Computed properties of SnZnS2 (P63mc)

This crystal was derived from SnZnSe2 (P63mc; itself made from InSe by substitution) by replacing Se by S.

How was it computed?
Structure relaxed by r2SCAN+rVV10 in the program VASP. Also run on that structure: G0W0@r2SCAN (VASP) and the hybrid HSE06 (VASP). Relaxed separately: rev-vdW-DF2 (VASP).

Computing times, on virtual CPUs of a shared AMD EPYC server
Method | k-points | One run
r2SCAN+rVV10 (VASP) | 8×8×2 | 3.6 min on 6 CPUs
rev-vdW-DF2 (VASP) | 8×8×2 | 3 min on 1 CPU
MVS (VASP) | 8×8×2 | 9.3 min on 1 CPU
HSE06 (VASP) | 4×4×1 | 3.9 min on 4 CPUs
G0W0@r2SCAN (VASP) | 4×4×1 | 33 min on 16 CPUs
evGW0@r2SCAN (VASP) | 4×4×1 | 16 min on 16 CPUs
One run is the wall time to compute the 8-atom cell from scratch, at fixed geometry with those k-points, plus any analysis of its bands, orbitals and charges, which differs between methods. Semilocal runs correct the energies, forces and stresses of HSE06 (VASP) for a coarse k-mesh, and a single run's time leaves them out.

The G0W0@r2SCAN gap is rough, as its basis and k-mesh aren't fully converged. The formation energy's elemental references include the S8 molecule. The HSE06 k-mesh is coarse, which can put its gap about 0.05 eV off.

What does the calculation predict?
Property | Method and value
Band gap (eV) | r2SCAN+rVV10 gives 1.16, G0W0@r2SCAN gives 1.80, rev-vdW-DF2 gives 0.97, HSE06 gives 1.56
Formation energy (eV/atom) | r2SCAN+rVV10 gives −0.599, rev-vdW-DF2 gives −0.560
Volume per atom (Å³) | r2SCAN+rVV10 gives 24.61, rev-vdW-DF2 gives 25.07
Harmonic-mean electron mass (m_e) | r2SCAN+rVV10 gives 0.477, rev-vdW-DF2 gives 0.472, HSE06 gives 0.468
Harmonic-mean hole mass (m_e) | r2SCAN+rVV10 gives 0.65, rev-vdW-DF2 gives 0.63, HSE06 gives 0.61

In r2SCAN+rVV10 the gap is indirect; the valence edge is mainly S p; the conduction edge is mainly Sn p and S p. The self-consistent evGW0@r2SCAN in the program VASP gives a band gap of 1.78 eV.

Where are the atoms?
{"space_group": "P63mc (No. 186)", "abc_angstrom": [3.821, 3.821, 15.569], "angles": [90, 90, 120], "sites": [["Zn", "2b", 0.3333, 0.6667, 0.3614], ["S", "2b", 0.6667, 0.3333, 0.0823], ["S", "2b", 0.6667, 0.3333, 0.3854], ["Sn", "2b", 0.3333, 0.6667, 0.1709]]}